Trigonal ZnAl2SnO6 from first principles

ZnAl2SnO6 was built from ZnIn2SnO6 (R3) by replacing In by Al.

Structure relaxed by HSE06 in the program VASP. Relaxed separately: r2SCAN (VASP) and the machine-learned potential MACE-MPA-0.

Computing times, on virtual CPUs of a shared Intel Xeon server
Method | k-points | One run
HSE06 (VASP) | 3×3×3 | 2.8 min on 6 CPUs
r2SCAN (VASP) | 5×5×5 | 5.1 min on 1 CPU
DD-r2SCANH (VASP) | 3×3×3 | 4.1 min on 4 CPUs
HSE06+BSE (VASP) | 5×5×5 | 10 min on 16 CPUs
MACE-MPA-0 | n/a | under 1 s on 1 CPU
One run is the wall time to compute the 10-atom cell from scratch, at fixed geometry with those k-points, plus any analysis of its bands, orbitals and charges, which differs between methods. One run of DD-r2SCANH (VASP) leaves out the run for its permittivity. Semilocal runs correct the energies, forces and stresses of HSE06 (VASP) for a coarse k-mesh, and a single run's time leaves them out. The time of a method with +BSE in its name includes its semilocal bands and screening, but not the run whose gap it borrows.

Optical values are for the mean permittivity over polarisations, from direct transitions, broadened by 0.1 eV or more, and lack excitons, local fields and phonons. They have a k-mesh of their own (10×10×10), which can leave them a few per cent off. For HSE06 they come from its own bands, often on a coarser mesh. The onset of absorption is not the band gap. In tests on known crystals, it was typically 23% too low in PBEsol and 8% too low in r2SCAN, but 9% too high with the hybrid HSE06. In tests on transparent crystals, the index at 589 nm was typically 11% too high in PBEsol and 6% too high in r2SCAN, and 3 or 4% off with the hybrid HSE06. The HSE06 k-mesh is coarse, which can put its gap about 0.1 eV off.

data_ZnAl2SnO6
_symmetry_space_group_name_H-M 'R3'
_symmetry_Int_Tables_number 146
_cell_length_a 5.021
_cell_length_b 5.021
_cell_length_c 13.376
_cell_angle_alpha 90
_cell_angle_beta 90
_cell_angle_gamma 120
loop_
_atom_site_label
_atom_site_fract_x
_atom_site_fract_y
_atom_site_fract_z
O1 0.2912 0.3489 0.2843
O2 0.322 0.0358 0.1196
Zn1 0 0 0.9945
Al1 0 0 0.2148
Al2 0 0 0.7154
Sn1 0 0 0.5059

Al has 6 O at 1.87 to 1.99 Å; Zn has 6 O at 2.01 to 2.27 Å; Sn has 6 O at 2.01 to 2.12 Å.

At 0 K, MACE-MPA-0 finds no imaginary vibration in a supercell of 80 atoms.

Property | Method and value
Band gap (eV) | HSE06 gives 4.59, r2SCAN gives 3.34
Formation energy (eV/atom) | HSE06 gives −2.359, r2SCAN gives −2.525, MACE-MPA-0 gives −2.372
Volume per atom (Å³) | HSE06 gives 9.74, r2SCAN gives 9.75, MACE-MPA-0 gives 10.13
Onset of strong absorption (10 per μm), in eV | HSE06 gives 5.87, r2SCAN gives 4.73
Reflectance at 589 nm (%) | HSE06 gives 8.4, r2SCAN gives 10.0
Refractive index at 589 nm | HSE06 gives 1.81, r2SCAN gives 1.92

In HSE06 the gap is nearly direct; the conduction edge is mainly Sn s and O s. The hybrid DD-r2SCANH in the program VASP disagrees on the band gap, giving 5.78 eV. Excitons were added by the Bethe-Salpeter equation (HSE06+BSE, in VASP), on r2SCAN bands moved rigidly to the gap of HSE06. The equation's k-mesh and limited bands can put its refractive index 5% off, or 10% near the absorption edge. HSE06's gap is often 1 to 3 eV too narrow in a wide-gap crystal, and about 1 eV in a thin film, which puts the excitons too low by as much, and an index up to 15% too high. In HSE06+BSE, the mean refractive index at 589 nm is 1.97.